Relaxed structures: BN

A uniaxial stress strained BN along [11-20]. Positive strain is tensile. The atoms and the rest of the lattice relaxed, so that the only stress is the imposed one.

BN (P63mc), -1% uniaxial strain along [11-20], relaxed in PBEsol (VASP):
{"group": "Cmc2_1", "cell": {"a": 2.517, "b": 4.41, "c": 4.207}, "sites": [["B", "4a", 0, 0.3333, 0.9996], ["N", "4a", 0, 0.3339, 0.6254]]}

BN (P63mc), -2% uniaxial strain along [11-20], relaxed in PBEsol (VASP):
{"group": "Cmc2_1", "cell": {"a": 2.492, "b": 4.416, "c": 4.209}, "sites": [["B", "4a", 0, 0.3333, 0.9995], ["N", "4a", 0, 0.3344, 0.6255]]}

BN (P63mc), -3% uniaxial strain along [11-20], relaxed in PBEsol (VASP):
{"group": "Cmc2_1", "cell": {"a": 2.467, "b": 4.423, "c": 4.211}, "sites": [["B", "4a", 0, 0.3334, 0.9994], ["N", "4a", 0, 0.335, 0.6256]]}

BN (P63mc), -3% uniaxial strain along [11-20], other dimensions held, relaxed in PBEsol (VASP):
{"group": "Cmc2_1", "cell": {"a": 2.467, "b": 4.404, "c": 4.205}, "sites": [["B", "4a", 0, 0.3334, 0.9994], ["N", "4a", 0, 0.3348, 0.6256]]}
